Relaxed structures: AlN

In AlN, a fraction x of the Al atoms was replaced by Ga. Every composition used one cell of 16 atoms with 8 of these sites, and the atoms and the lattice relaxed.

AlGa7N8 (F-43m), relaxed in PBE (Quantum ESPRESSO):
{"group": "F-43m", "cell": {"a": 9.061}, "sites": [["Al", "4b", 0, 0, 0.5], ["Ga", "4a", 0, 0, 0], ["Ga", "24g", 0.0002, 0.25, 0.75], ["N", "16e", 0.1222, 0.1222, 0.6222], ["N", "16e", 0.125, 0.125, 0.125]]}
